Relaxed structures: Pb4SnTe5

In Pb4SnTe5, every Sn atom was replaced by Ge or Cd. Each began in the structure of Pb4SnTe5, and the atoms and the lattice relaxed within its symmetry.

Pb4SnTe5 (Immm), relaxed in PBEsol:
{"group": "Immm", "cell": {"a": 4.534, "b": 6.412, "c": 22.685}, "sites": [["Pb", "4j", 0, 0.5, 0.1001], ["Pb", "4j", 0, 0.5, 0.3017], ["Sn", "2b", 0, 0.5, 0.5], ["Te", "2c", 0, 0, 0.5], ["Te", "4i", 0, 0, 0.0968], ["Te", "4i", 0, 0, 0.2989]]}

Pb4GeTe5 (Immm), unstable to distortion according to a learned potential, relaxed in PBEsol:
{"group": "Immm", "cell": {"a": 4.466, "b": 6.348, "c": 22.497}, "sites": [["Ge", "2b", 0, 0.5, 0.5], ["Pb", "4j", 0, 0.5, 0.1002], ["Pb", "4j", 0, 0.5, 0.3053], ["Te", "2c", 0, 0, 0.5], ["Te", "4i", 0, 0, 0.0893], ["Te", "4i", 0, 0, 0.2963]]}

Pb4GeTe5 (Immm), unstable to distortion according to a learned potential, relaxed in r2SCAN:
{"group": "Immm", "cell": {"a": 4.53, "b": 6.44, "c": 22.811}, "sites": [["Ge", "2b", 0, 0.5, 0.5], ["Pb", "4j", 0, 0.5, 0.0995], ["Pb", "4j", 0, 0.5, 0.3043], ["Te", "2c", 0, 0, 0.5], ["Te", "4i", 0, 0, 0.0899], ["Te", "4i", 0, 0, 0.2968]]}

Pb4GeTe5 (Immm), held on the lattice of Pb4SnTe5, relaxed in HSE06:
{"group": "Immm", "cell": {"a": 4.586, "b": 6.486, "c": 22.941}, "sites": [["Ge", "2b", 0, 0.5, 0.5], ["Pb", "4j", 0, 0.5, 0.099], ["Pb", "4j", 0, 0.5, 0.3037], ["Te", "2c", 0, 0, 0.5], ["Te", "4i", 0, 0, 0.0898], ["Te", "4i", 0, 0, 0.2969]]}

Pb4GeTe5 (Immm), held on the lattice of Pb4SnTe5, relaxed in PBEsol:
{"group": "Immm", "cell": {"a": 4.534, "b": 6.412, "c": 22.685}, "sites": [["Ge", "2b", 0, 0.5, 0.5], ["Pb", "4j", 0, 0.5, 0.0998], ["Pb", "4j", 0, 0.5, 0.3047], ["Te", "2c", 0, 0, 0.5], ["Te", "4i", 0, 0, 0.0895], ["Te", "4i", 0, 0, 0.2966]]}

Pb4GeTe5 (Immm), held on the lattice of Pb4SnTe5, relaxed in r2SCAN:
{"group": "Immm", "cell": {"a": 4.598, "b": 6.503, "c": 23.0}, "sites": [["Ge", "2b", 0, 0.5, 0.5], ["Pb", "4j", 0, 0.5, 0.0991], ["Pb", "4j", 0, 0.5, 0.3037], ["Te", "2c", 0, 0, 0.5], ["Te", "4i", 0, 0, 0.0901], ["Te", "4i", 0, 0, 0.297]]}
